Computed properties of In5GaAs3Sb3 (P3m1)

The starting structure is that of InAs (F-43m), with 1/2 of the As replaced by Sb and 1/6 of the In replaced by Ga in one ordered arrangement.

Our DFT code relaxed the cell in r2SCAN, with our DFT code's soft PAW datasets, plane waves to 500 eV, Gaussian smearing of 0.1 eV. A copy was also relaxed with PBEsol (our DFT code).

Computing times, on virtual CPUs of a shared AMD EPYC server
Method | k-points | One run
r2SCAN (our DFT code) | 8×8×2 | 2.4 min on 1 CPU
PBEsol (our DFT code) | 8×8×2 | 83 s on 1 CPU
r2SCAN0 (VASP) | 4×4×1 | not given
HSE06 (VASP) | 8×8×2 | not given
One run is the wall time to compute the 12-atom cell from scratch, at fixed geometry with those k-points, plus any analysis of its bands, orbitals and charges, which differs between methods. HSE06 (VASP) takes its exact exchange from every second k-point along each axis.

For the thermal conductivity, force constants were fitted to randomly displaced supercells, with k-meshes of their own, for the phonons' Boltzmann equation with three-phonon, four-phonon and isotope scattering. The crystal is perfect, ordered and at its 0 K volume, and conduction and scattering by electrons are left out. With r2SCAN or PBEsol, half of about 90 measured crystals came within a fifth and nine in ten within a factor of 2, not counting the softest and most anharmonic, for which no value is given. Where a gap was too narrow for Born charges, long-range dipole forces are left out, which in tests changed a value by up to about 10%. A random alloy can conduct several times less than an ordered one, and tens of times less if its masses differ widely. A learned potential lacks long-range dipole forces, and is typically 10 to 25% from DFT.

The crystal is trigonal, P3m1 (No. 156), with a = 4.432 Å, c = 21.767 Å. Its sites are Ga 1b (1/3, 2/3, 0.5473); As 1a (0, 0, 0.5164), 1b (1/3, 2/3, 0.6605), 1c (2/3, 1/3, 0.8200); In 1b (1/3, 2/3, 0.0375), 1c (2/3, 1/3, 0.2163), 1a (0, 0, 0.3950), 1c (2/3, 1/3, 0.6981), 1a (0, 0, 0.8581); Sb 1a (0, 0, 0.9884), 1b (1/3, 2/3, 0.1669), 1c (2/3, 1/3, 0.3455).

At 0 K, r2SCAN finds no imaginary vibration at the zone centre.

Property | Method and value
Formation energy (eV/atom) | r2SCAN gives −0.270, PBEsol gives −0.103
Volume per atom (Å³) | r2SCAN gives 30.85, PBEsol gives 30.42
Mean lattice thermal conductivity at 300 K (W/(m K)) | r2SCAN gives 7.47, PBEsol gives 6.02
Bulk modulus (GPa) | PBEsol gives 49

It has no band gap in r2SCAN. It has none in HSE06 either. r2SCAN0 typically makes a semiconductor's gap 0.7 eV too wide. The hybrid r2SCAN0 in the program VASP disagrees on the band gap, giving 0.59 eV.